Relaxed structures: Si3N4

A uniaxial stress strained Si3N4 along [0001]. Positive strain is tensile. The atoms and the rest of the lattice relaxed, so that the only stress is the imposed one.

Si3N4 (P63/m), -1.5% uniaxial strain along [0001], relaxed in PBEsol (VASP):
{"group": "P6_3/m", "cell": {"a": 7.648, "c": 2.867}, "sites": [["N", "2d", "1/3", "2/3", 0.75], ["N", "6h", 0.0281, 0.3299, 0.25], ["Si", "6h", 0.1741, 0.4071, 0.75]]}

Si3N4 (P63/m), -0.75% uniaxial strain along [0001], relaxed in PBEsol (VASP):
{"group": "P6_3/m", "cell": {"a": 7.638, "c": 2.889}, "sites": [["N", "2d", "1/3", "2/3", 0.75], ["N", "6h", 0.0288, 0.33, 0.25], ["Si", "6h", 0.174, 0.4068, 0.75]]}

Si3N4 (P63/m), +0.75% uniaxial strain along [0001], relaxed in PBEsol (VASP):
{"group": "P6_3/m", "cell": {"a": 7.616, "c": 2.933}, "sites": [["N", "2d", "1/3", "2/3", 0.75], ["N", "6h", 0.0303, 0.33, 0.25], ["Si", "6h", 0.1738, 0.406, 0.75]]}

Si3N4 (P63/m), +1.5% uniaxial strain along [0001], relaxed in PBEsol (VASP):
{"group": "P6_3/m", "cell": {"a": 7.605, "c": 2.955}, "sites": [["N", "2d", "1/3", "2/3", 0.75], ["N", "6h", 0.0311, 0.33, 0.25], ["Si", "6h", 0.1738, 0.4056, 0.75]]}

Si3N4 (P63/m), +1.5% uniaxial strain along [0001], other dimensions held, relaxed in PBEsol (VASP):
{"group": "P6_3/m", "cell": {"a": 7.627, "c": 2.955}, "sites": [["N", "2d", "1/3", "2/3", 0.75], ["N", "6h", 0.0313, 0.3301, 0.25], ["Si", "6h", 0.1742, 0.4057, 0.75]]}
